Computed properties of Pt3Ir5Si4 (P3m1)

Pt3Ir5Si4 was derived from Pt3Ni5Si4 (P3m1; itself made from Ni2Si by substitution) by replacing Ni by Ir.

How was it computed?
Structure relaxed by PBEsol in the program VASP. Relaxed separately: the machine-learned potential MACE-MPA-0.

Computing times, on virtual CPUs of a shared server
Method | k-points | One run
PBEsol (VASP) | 10×10×3 | 4.2 min on 1 CPU
r2SCAN (VASP) | 10×10×3 | 7.2 min on 2 CPUs
MACE-MPA-0 | n/a | under 1 s on 1 CPU
One run is the wall time to compute the 12-atom cell from scratch, at fixed geometry with those k-points, plus any analysis of its bands, orbitals and charges, which differs between methods.

The density of states is a broadened average over interpolated bands, and can be 20% or more from the value at the Fermi level itself.

Where are the atoms?
The crystal is trigonal (P3m1). Its primitive cell in extended XYZ format, in Å:
12
Lattice="2.0041 0 3.4712 -4.0082 0 0 0 -12.4559 0" pbc="T T T"
Si 0 -0.99 2.314
Si -2.004 -4.368 1.157
Si 0 -7.305 2.314
Si -2.004 -10.492 1.157
Ir 0 -4.875 2.314
Ir 0 -0.238 0
Ir -2.004 -8.021 1.157
Ir 0 -11.054 2.314
Ir 0 -6.491 0
Pt -2.004 -1.833 1.157
Pt 0 -3.336 0
Pt 0 -9.505 0

What does the calculation predict?
Property | Method and value
Formation energy (eV/atom) | PBEsol gives −0.475, MACE-MPA-0 gives −0.454
Volume per atom (Å³) | PBEsol gives 14.44, MACE-MPA-0 gives 15.00
Bulk modulus (GPa) | MACE-MPA-0 gives 193
Density of states within 0.4 eV of E_F (states/eV per atom) | PBEsol gives 0.50

It has no band gap in PBEsol, and the states at the Fermi level are mainly Ir d and Pt d.

What is known of its stability?
At 0 K, MACE-MPA-0 finds no imaginary vibration in a supercell of 48 atoms.